Relaxed structures: Ba2HfZrO6

Hydrostatic pressure was applied to Ba2HfZrO6. The atoms and the lattice relaxed at each pressure.

Ba2HfZrO6 (Fm-3m), relaxed in HSE06 (VASP):
{"group": "Fm-3m", "cell": {"a": 8.35}, "sites": [["Ba", "8c", 0.25, 0.25, 0.25], ["Hf", "4a", 0, 0, 0], ["O", "24e", 0, 0, 0.2488], ["Zr", "4b", 0, 0, 0.5]]}

Ba2HfZrO6 (Fm-3m), relaxed in MS1 (VASP):
{"group": "Fm-3m", "cell": {"a": 8.386}, "sites": [["Ba", "8c", 0.25, 0.25, 0.25], ["Hf", "4a", 0, 0, 0], ["O", "24e", 0, 0, 0.2485], ["Zr", "4b", 0, 0, 0.5]]}

Ba2HfZrO6 (Fm-3m), at 5 GPa, relaxed in HSE06 (VASP):
{"group": "Fm-3m", "cell": {"a": 8.274}, "sites": [["Ba", "8c", 0.25, 0.25, 0.25], ["Hf", "4a", 0, 0, 0], ["O", "24e", 0, 0, 0.2488], ["Zr", "4b", 0, 0, 0.5]]}

Ba2HfZrO6 (Fm-3m), at 5 GPa, relaxed in PBEsol (Quantum ESPRESSO):
{"group": "Fm-3m", "cell": {"a": 8.269}, "sites": [["Ba", "8c", 0.25, 0.25, 0.25], ["Hf", "4a", 0, 0, 0], ["O", "24e", 0, 0, 0.2493], ["Zr", "4b", 0, 0, 0.5]]}

Ba2HfZrO6 (Fm-3m), at 5 GPa, relaxed in r2SCAN (VASP):
{"group": "Fm-3m", "cell": {"a": 8.293}, "sites": [["Ba", "8c", 0.25, 0.25, 0.25], ["Hf", "4a", 0, 0, 0], ["O", "24e", 0, 0, 0.2486], ["Zr", "4b", 0, 0, 0.5]]}

Ba2HfZrO6 (Fm-3m), at 5 GPa, relaxed in MS1 (VASP):
{"group": "Fm-3m", "cell": {"a": 8.306}, "sites": [["Ba", "8c", 0.25, 0.25, 0.25], ["Hf", "4a", 0, 0, 0], ["O", "24e", 0, 0, 0.2486], ["Zr", "4b", 0, 0, 0.5]]}

Ba2HfZrO6 (Fm-3m), at 10 GPa, relaxed in HSE06 (VASP):
{"group": "Fm-3m", "cell": {"a": 8.206}, "sites": [["Ba", "8c", 0.25, 0.25, 0.25], ["Hf", "4a", 0, 0, 0], ["O", "24e", 0, 0, 0.2489], ["Zr", "4b", 0, 0, 0.5]]}

Ba2HfZrO6 (Fm-3m), at 10 GPa, relaxed in PBEsol (Quantum ESPRESSO):
{"group": "Fm-3m", "cell": {"a": 8.2}, "sites": [["Ba", "8c", 0.25, 0.25, 0.25], ["Hf", "4a", 0, 0, 0], ["O", "24e", 0, 0, 0.2493], ["Zr", "4b", 0, 0, 0.5]]}

Ba2HfZrO6 (Fm-3m), at 10 GPa, relaxed in r2SCAN (VASP):
{"group": "Fm-3m", "cell": {"a": 8.225}, "sites": [["Ba", "8c", 0.25, 0.25, 0.25], ["Hf", "4a", 0, 0, 0], ["O", "24e", 0, 0, 0.2486], ["Zr", "4b", 0, 0, 0.5]]}

Ba2HfZrO6 (Fm-3m), at 10 GPa, relaxed in MS1 (VASP):
{"group": "Fm-3m", "cell": {"a": 8.236}, "sites": [["Ba", "8c", 0.25, 0.25, 0.25], ["Hf", "4a", 0, 0, 0], ["O", "24e", 0, 0, 0.2486], ["Zr", "4b", 0, 0, 0.5]]}

Ba2HfZrO6 (Fm-3m), at 20 GPa, relaxed in HSE06 (VASP):
{"group": "Fm-3m", "cell": {"a": 8.09}, "sites": [["Ba", "8c", 0.25, 0.25, 0.25], ["Hf", "4a", 0, 0, 0], ["O", "24e", 0, 0, 0.2489], ["Zr", "4b", 0, 0, 0.5]]}

Ba2HfZrO6 (Fm-3m), at 20 GPa, relaxed in PBEsol (Quantum ESPRESSO):
{"group": "Fm-3m", "cell": {"a": 8.082}, "sites": [["Ba", "8c", 0.25, 0.25, 0.25], ["Hf", "4a", 0, 0, 0], ["O", "24e", 0, 0, 0.2493], ["Zr", "4b", 0, 0, 0.5]]}

Ba2HfZrO6 (Fm-3m), at 20 GPa, relaxed in r2SCAN (VASP):
{"group": "Fm-3m", "cell": {"a": 8.107}, "sites": [["Ba", "8c", 0.25, 0.25, 0.25], ["Hf", "4a", 0, 0, 0], ["O", "24e", 0, 0, 0.2487], ["Zr", "4b", 0, 0, 0.5]]}

Ba2HfZrO6 (Fm-3m), at 20 GPa, relaxed in MS1 (VASP):
{"group": "Fm-3m", "cell": {"a": 8.115}, "sites": [["Ba", "8c", 0.25, 0.25, 0.25], ["Hf", "4a", 0, 0, 0], ["O", "24e", 0, 0, 0.2487], ["Zr", "4b", 0, 0, 0.5]]}
